Relaxed structures: Ti2PtPd

In Ti2PtPd, every Pd atom was replaced by Ag, Re or Au. Each began in the structure of Ti2PtPd, and the atoms and the lattice relaxed within its symmetry.

Ti2PtPd (P4/mmm), relaxed in optB86b-vdW (VASP):
{"group": "P4/mmm", "cell": {"a": 3.972, "c": 3.857}, "sites": [["Pd", "1a", 0, 0, 0], ["Pt", "1c", 0.5, 0.5, 0], ["Ti", "2e", 0, 0.5, 0.5]]}

Ti2PtPd (P4/mmm), relaxed in r2SCAN (our DFT code):
{"group": "P4/mmm", "cell": {"a": 3.984, "c": 3.85}, "sites": [["Pd", "1a", 0, 0, 0], ["Pt", "1c", 0.5, 0.5, 0], ["Ti", "2e", 0, 0.5, 0.5]]}

Ti2PtPd (P4/mmm), relaxed in MS-PBEl (VASP):
{"group": "P4/mmm", "cell": {"a": 3.968, "c": 3.866}, "sites": [["Pd", "1a", 0, 0, 0], ["Pt", "1c", 0.5, 0.5, 0], ["Ti", "2e", 0, 0.5, 0.5]]}

Ti2PtAg (P4/mmm), relaxed in PBEsol (our DFT code):
{"group": "P4/mmm", "cell": {"a": 3.949, "c": 3.979}, "sites": [["Ag", "1a", 0, 0, 0], ["Pt", "1c", 0.5, 0.5, 0], ["Ti", "2e", 0, 0.5, 0.5]]}

Ti2PtAg (P4/mmm), relaxed in optB86b-vdW (VASP):
{"group": "P4/mmm", "cell": {"a": 3.978, "c": 3.994}, "sites": [["Ag", "1a", 0, 0, 0], ["Pt", "1c", 0.5, 0.5, 0], ["Ti", "2e", 0, 0.5, 0.5]]}

Ti2PtAg (P4/mmm), relaxed in r2SCAN (our DFT code):
{"group": "P4/mmm", "cell": {"a": 4.0, "c": 3.977}, "sites": [["Ag", "1a", 0, 0, 0], ["Pt", "1c", 0.5, 0.5, 0], ["Ti", "2e", 0, 0.5, 0.5]]}

Ti2PtAg (P4/mmm), relaxed in MS-PBEl (VASP):
{"group": "P4/mmm", "cell": {"a": 4.006, "c": 3.955}, "sites": [["Ag", "1a", 0, 0, 0], ["Pt", "1c", 0.5, 0.5, 0], ["Ti", "2e", 0, 0.5, 0.5]]}

Ti2PtRe (P4/mmm), relaxed in PBEsol (our DFT code):
{"group": "P4/mmm", "cell": {"a": 4.299, "c": 3.22}, "sites": [["Pt", "1c", 0.5, 0.5, 0], ["Re", "1a", 0, 0, 0], ["Ti", "2e", 0, 0.5, 0.5]]}

Ti2PtRe (P4/mmm), relaxed in optB86b-vdW (VASP):
{"group": "P4/mmm", "cell": {"a": 4.325, "c": 3.236}, "sites": [["Pt", "1c", 0.5, 0.5, 0], ["Re", "1a", 0, 0, 0], ["Ti", "2e", 0, 0.5, 0.5]]}

Ti2PtRe (P4/mmm), relaxed in r2SCAN (our DFT code):
{"group": "P4/mmm", "cell": {"a": 4.328, "c": 3.239}, "sites": [["Pt", "1c", 0.5, 0.5, 0], ["Re", "1a", 0, 0, 0], ["Ti", "2e", 0, 0.5, 0.5]]}

Ti2PtRe (P4/mmm), relaxed in MS-PBEl (VASP):
{"group": "P4/mmm", "cell": {"a": 4.319, "c": 3.24}, "sites": [["Pt", "1c", 0.5, 0.5, 0], ["Re", "1a", 0, 0, 0], ["Ti", "2e", 0, 0.5, 0.5]]}

Ti2PtAu (P4/mmm), relaxed in PBEsol (our DFT code):
{"group": "P4/mmm", "cell": {"a": 3.931, "c": 4.003}, "sites": [["Au", "1a", 0, 0, 0], ["Pt", "1c", 0.5, 0.5, 0], ["Ti", "2e", 0, 0.5, 0.5]]}

Ti2PtAu (P4/mmm), relaxed in optB86b-vdW (VASP):
{"group": "P4/mmm", "cell": {"a": 3.967, "c": 4.009}, "sites": [["Au", "1a", 0, 0, 0], ["Pt", "1c", 0.5, 0.5, 0], ["Ti", "2e", 0, 0.5, 0.5]]}

Ti2PtAu (P4/mmm), relaxed in r2SCAN (our DFT code):
{"group": "P4/mmm", "cell": {"a": 3.97, "c": 4.014}, "sites": [["Au", "1a", 0, 0, 0], ["Pt", "1c", 0.5, 0.5, 0], ["Ti", "2e", 0, 0.5, 0.5]]}

Ti2PtAu (P4/mmm), relaxed in MS-PBEl (VASP):
{"group": "P4/mmm", "cell": {"a": 3.95, "c": 4.022}, "sites": [["Au", "1a", 0, 0, 0], ["Pt", "1c", 0.5, 0.5, 0], ["Ti", "2e", 0, 0.5, 0.5]]}

Ti2PtAu (P4/mmm), held on the lattice of Ti2PtPd, spin-polarized, relaxed in PBEsol (our DFT code):
{"group": "P4/mmm", "cell": {"a": 3.945, "c": 3.841}, "sites": [["Au", "1a", 0, 0, 0], ["Pt", "1c", 0.5, 0.5, 0], ["Ti", "2e", 0, 0.5, 0.5]]}

Ti2PtAu (P4/mmm), held on the lattice of Ti2PtPd, spin-polarized, relaxed in optB86b-vdW (VASP):
{"group": "P4/mmm", "cell": {"a": 3.972, "c": 3.857}, "sites": [["Au", "1a", 0, 0, 0], ["Pt", "1c", 0.5, 0.5, 0], ["Ti", "2e", 0, 0.5, 0.5]]}

Ti2PtAu (P4/mmm), held on the lattice of Ti2PtPd, spin-polarized, relaxed in r2SCAN (our DFT code) (doubtful):
{"group": "P4/mmm", "cell": {"a": 3.984, "c": 3.85}, "sites": [["Au", "1a", 0, 0, 0], ["Pt", "1c", 0.5, 0.5, 0], ["Ti", "2e", 0, 0.5, 0.5]]}

Ti2PtAu (P4/mmm), held on the lattice of Ti2PtPd, spin-polarized, relaxed in MS-PBEl (VASP) (doubtful):
{"group": "P4/mmm", "cell": {"a": 3.968, "c": 3.866}, "sites": [["Au", "1a", 0, 0, 0], ["Pt", "1c", 0.5, 0.5, 0], ["Ti", "2e", 0, 0.5, 0.5]]}
